Relaxed structures: Sc6In2CN

In Sc6In2CN, every C atom was replaced by B or O. Each began in the structure of Sc6In2CN, and the atoms and the lattice relaxed within its symmetry.

Sc6In2CN (P4/mmm), relaxed in r2SCAN (VASP):
{"group": "P4/mmm", "cell": {"a": 4.507, "c": 9.013}, "sites": [["C", "1c", 0.5, 0.5, 0], ["In", "2g", 0, 0, 0.252], ["N", "1d", 0.5, 0.5, 0.5], ["Sc", "2e", 0, 0.5, 0.5], ["Sc", "2f", 0, 0.5, 0], ["Sc", "2h", 0.5, 0.5, 0.2514]]}

Sc6In2CN (P4/mmm), relaxed in PBEsol (VASP):
{"group": "P4/mmm", "cell": {"a": 4.463, "c": 8.924}, "sites": [["C", "1c", 0.5, 0.5, 0], ["In", "2g", 0, 0, 0.2517], ["N", "1d", 0.5, 0.5, 0.5], ["Sc", "2e", 0, 0.5, 0.5], ["Sc", "2f", 0, 0.5, 0], ["Sc", "2h", 0.5, 0.5, 0.2516]]}

Sc6In2CN (P4/mmm), relaxed in MS1 (VASP):
{"group": "P4/mmm", "cell": {"a": 4.525, "c": 9.036}, "sites": [["C", "1c", 0.5, 0.5, 0], ["In", "2g", 0, 0, 0.2519], ["N", "1d", 0.5, 0.5, 0.5], ["Sc", "2e", 0, 0.5, 0.5], ["Sc", "2f", 0, 0.5, 0], ["Sc", "2h", 0.5, 0.5, 0.2516]]}

Sc6In2CN (P4/mmm), relaxed in r2SCAN+rVV10 (VASP):
{"group": "P4/mmm", "cell": {"a": 4.495, "c": 8.992}, "sites": [["C", "1c", 0.5, 0.5, 0], ["In", "2g", 0, 0, 0.2518], ["N", "1d", 0.5, 0.5, 0.5], ["Sc", "2e", 0, 0.5, 0.5], ["Sc", "2f", 0, 0.5, 0], ["Sc", "2h", 0.5, 0.5, 0.2514]]}

Sc6In2CN (P4/mmm), relaxed in BLYP (SIESTA):
{"group": "P4/mmm", "cell": {"a": 4.563, "c": 9.126}, "sites": [["C", "1c", 0.5, 0.5, 0], ["In", "2g", 0, 0, 0.2521], ["N", "1d", 0.5, 0.5, 0.5], ["Sc", "2e", 0, 0.5, 0.5], ["Sc", "2f", 0, 0.5, 0], ["Sc", "2h", 0.5, 0.5, 0.2509]]}

Sc6In2BN (P4/mmm), relaxed in PBEsol (VASP):
{"group": "P4/mmm", "cell": {"a": 4.524, "c": 9.058}, "sites": [["B", "1c", 0.5, 0.5, 0], ["In", "2g", 0, 0, 0.2548], ["N", "1d", 0.5, 0.5, 0.5], ["Sc", "2e", 0, 0.5, 0.5], ["Sc", "2f", 0, 0.5, 0], ["Sc", "2h", 0.5, 0.5, 0.2566]]}

Sc6In2ON (P4/mmm), relaxed in PBEsol (VASP):
{"group": "P4/mmm", "cell": {"a": 4.41, "c": 8.815}, "sites": [["In", "2g", 0, 0, 0.2488], ["N", "1d", 0.5, 0.5, 0.5], ["O", "1c", 0.5, 0.5, 0], ["Sc", "2e", 0, 0.5, 0.5], ["Sc", "2f", 0, 0.5, 0], ["Sc", "2h", 0.5, 0.5, 0.2523]]}

Sc6In2ON (P4/mmm), relaxed in MS1 (VASP):
{"group": "P4/mmm", "cell": {"a": 4.473, "c": 8.932}, "sites": [["In", "2g", 0, 0, 0.2489], ["N", "1d", 0.5, 0.5, 0.5], ["O", "1c", 0.5, 0.5, 0], ["Sc", "2e", 0, 0.5, 0.5], ["Sc", "2f", 0, 0.5, 0], ["Sc", "2h", 0.5, 0.5, 0.2531]]}

Sc6In2ON (P4/mmm), relaxed in r2SCAN+rVV10 (VASP):
{"group": "P4/mmm", "cell": {"a": 4.441, "c": 8.88}, "sites": [["In", "2g", 0, 0, 0.2487], ["N", "1d", 0.5, 0.5, 0.5], ["O", "1c", 0.5, 0.5, 0], ["Sc", "2e", 0, 0.5, 0.5], ["Sc", "2f", 0, 0.5, 0], ["Sc", "2h", 0.5, 0.5, 0.2524]]}

Sc6In2ON (P4/mmm), relaxed in BLYP (SIESTA):
{"group": "P4/mmm", "cell": {"a": 4.52, "c": 9.03}, "sites": [["In", "2g", 0, 0, 0.2485], ["N", "1d", 0.5, 0.5, 0.5], ["O", "1c", 0.5, 0.5, 0], ["Sc", "2e", 0, 0.5, 0.5], ["Sc", "2f", 0, 0.5, 0], ["Sc", "2h", 0.5, 0.5, 0.2532]]}
